Relaxed structures: Pt3Sn

In Pt3Sn, one Sn atom in 8 was replaced by Cu, Ag or Au. All runs used one cell of 32 atoms, in which the atoms and the lattice relaxed.

Cu substituting for Sn in Pt3Sn (Pm-3m), 1 in 8, relaxed in r2SCAN (our DFT code):
{"group": "Pm-3m", "cell": {"a": 8.01}, "sites": [["Cu", "1a", 0, 0, 0], ["Pt", "12i", 0, 0.2462, 0.2462], ["Pt", "12j", 0.249, 0.249, 0.5], ["Sn", "1b", 0.5, 0.5, 0.5], ["Sn", "3c", 0, 0.5, 0.5], ["Sn", "3d", 0, 0, 0.5]]}

Cu substituting for Sn in Pt3Sn (Pm-3m), 1 in 8, relaxed in PBEsol (our DFT code):
{"group": "Pm-3m", "cell": {"a": 7.972}, "sites": [["Cu", "1a", 0, 0, 0], ["Pt", "12i", 0, 0.2461, 0.2461], ["Pt", "12j", 0.2489, 0.2489, 0.5], ["Sn", "1b", 0.5, 0.5, 0.5], ["Sn", "3c", 0, 0.5, 0.5], ["Sn", "3d", 0, 0, 0.5]]}

Cu substituting for Sn in Pt3Sn (Pm-3m), 1 in 8, relaxed in vdW-DF2 (VASP):
{"group": "Pm-3m", "cell": {"a": 8.374}, "sites": [["Cu", "1a", 0, 0, 0], ["Pt", "12i", 0, 0.245, 0.245], ["Pt", "12j", 0.2486, 0.2486, 0.5], ["Sn", "1b", 0.5, 0.5, 0.5], ["Sn", "3c", 0, 0.5, 0.5], ["Sn", "3d", 0, 0, 0.5]]}

Cu substituting for Sn in Pt3Sn (Pm-3m), 1 in 8, relaxed in r2SCAN+SOC (our DFT code):
{"group": "Pm-3m", "cell": {"a": 8.007}, "sites": [["Cu", "1a", 0, 0, 0], ["Pt", "12i", 0, 0.2462, 0.2462], ["Pt", "12j", 0.249, 0.249, 0.5], ["Sn", "1b", 0.5, 0.5, 0.5], ["Sn", "3c", 0, 0.5, 0.5], ["Sn", "3d", 0, 0, 0.5]]}

Cu substituting for Sn in Pt3Sn (Pm-3m), 1 in 8, relaxed in HSE06 (our DFT code):
{"group": "Pm-3m", "cell": {"a": 7.989}, "sites": [["Cu", "1a", 0, 0, 0], ["Pt", "12i", 0, 0.2469, 0.2469], ["Pt", "12j", 0.2492, 0.2492, 0.5], ["Sn", "1b", 0.5, 0.5, 0.5], ["Sn", "3c", 0, 0.5, 0.5], ["Sn", "3d", 0, 0, 0.5]]}

Ag substituting for Sn in Pt3Sn (Pm-3m), 1 in 8, relaxed in r2SCAN (our DFT code):
{"group": "Pm-3m", "cell": {"a": 8.035}, "sites": [["Ag", "1a", 0, 0, 0], ["Pt", "12i", 0, 0.2505, 0.2505], ["Pt", "12j", 0.2501, 0.2501, 0.5], ["Sn", "1b", 0.5, 0.5, 0.5], ["Sn", "3c", 0, 0.5, 0.5], ["Sn", "3d", 0, 0, 0.5]]}

Ag substituting for Sn in Pt3Sn (Pm-3m), 1 in 8, relaxed in PBEsol (our DFT code):
{"group": "Pm-3m", "cell": {"a": 7.994}, "sites": [["Ag", "1a", 0, 0, 0], ["Pt", "12i", 0, 0.25, 0.25], ["Pt", "12j", 0.2499, 0.2499, 0.5], ["Sn", "1b", 0.5, 0.5, 0.5], ["Sn", "3c", 0, 0.5, 0.5], ["Sn", "3d", 0, 0, 0.5]]}

Ag substituting for Sn in Pt3Sn (Pm-3m), 1 in 8, relaxed in vdW-DF2 (VASP):
{"group": "Pm-3m", "cell": {"a": 8.399}, "sites": [["Ag", "1a", 0, 0, 0], ["Pt", "12i", 0, 0.2499, 0.2499], ["Pt", "12j", 0.2499, 0.2499, 0.5], ["Sn", "1b", 0.5, 0.5, 0.5], ["Sn", "3c", 0, 0.5, 0.5], ["Sn", "3d", 0, 0, 0.5]]}

Ag substituting for Sn in Pt3Sn (Pm-3m), 1 in 8, relaxed in r2SCAN+SOC (our DFT code):
{"group": "Pm-3m", "cell": {"a": 8.031}, "sites": [["Ag", "1a", 0, 0, 0], ["Pt", "12i", 0, 0.2504, 0.2504], ["Pt", "12j", 0.25, 0.25, 0.5], ["Sn", "1b", 0.5, 0.5, 0.5], ["Sn", "3c", 0, 0.5, 0.5], ["Sn", "3d", 0, 0, 0.5]]}

Ag substituting for Sn in Pt3Sn (Pm-3m), 1 in 8, relaxed in HSE06 (our DFT code):
{"group": "Pm-3m", "cell": {"a": 8.013}, "sites": [["Ag", "1a", 0, 0, 0], ["Pt", "12i", 0, 0.251, 0.251], ["Pt", "12j", 0.2502, 0.2502, 0.5], ["Sn", "1b", 0.5, 0.5, 0.5], ["Sn", "3c", 0, 0.5, 0.5], ["Sn", "3d", 0, 0, 0.5]]}

Au substituting for Sn in Pt3Sn (Pm-3m), 1 in 8, relaxed in r2SCAN (our DFT code):
{"group": "Pm-3m", "cell": {"a": 8.038}, "sites": [["Au", "1a", 0, 0, 0], ["Pt", "12i", 0, 0.2513, 0.2513], ["Pt", "12j", 0.2503, 0.2503, 0.5], ["Sn", "1b", 0.5, 0.5, 0.5], ["Sn", "3c", 0, 0.5, 0.5], ["Sn", "3d", 0, 0, 0.5]]}

Au substituting for Sn in Pt3Sn (Pm-3m), 1 in 8, relaxed in PBEsol (our DFT code):
{"group": "Pm-3m", "cell": {"a": 7.999}, "sites": [["Au", "1a", 0, 0, 0], ["Pt", "12i", 0, 0.2508, 0.2508], ["Pt", "12j", 0.2501, 0.2501, 0.5], ["Sn", "1b", 0.5, 0.5, 0.5], ["Sn", "3c", 0, 0.5, 0.5], ["Sn", "3d", 0, 0, 0.5]]}

Au substituting for Sn in Pt3Sn (Pm-3m), 1 in 8, relaxed in vdW-DF2 (VASP):
{"group": "Pm-3m", "cell": {"a": 8.404}, "sites": [["Au", "1a", 0, 0, 0], ["Pt", "12i", 0, 0.2509, 0.2509], ["Pt", "12j", 0.2501, 0.2501, 0.5], ["Sn", "1b", 0.5, 0.5, 0.5], ["Sn", "3c", 0, 0.5, 0.5], ["Sn", "3d", 0, 0, 0.5]]}

Au substituting for Sn in Pt3Sn (Pm-3m), 1 in 8, relaxed in r2SCAN+SOC (our DFT code):
{"group": "Pm-3m", "cell": {"a": 8.035}, "sites": [["Au", "1a", 0, 0, 0], ["Pt", "12i", 0, 0.2509, 0.2509], ["Pt", "12j", 0.2502, 0.2502, 0.5], ["Sn", "1b", 0.5, 0.5, 0.5], ["Sn", "3c", 0, 0.5, 0.5], ["Sn", "3d", 0, 0, 0.5]]}

Au substituting for Sn in Pt3Sn (Pm-3m), 1 in 8, relaxed in HSE06 (our DFT code):
{"group": "Pm-3m", "cell": {"a": 8.016}, "sites": [["Au", "1a", 0, 0, 0], ["Pt", "12i", 0, 0.2515, 0.2515], ["Pt", "12j", 0.2504, 0.2504, 0.5], ["Sn", "1b", 0.5, 0.5, 0.5], ["Sn", "3c", 0, 0.5, 0.5], ["Sn", "3d", 0, 0, 0.5]]}
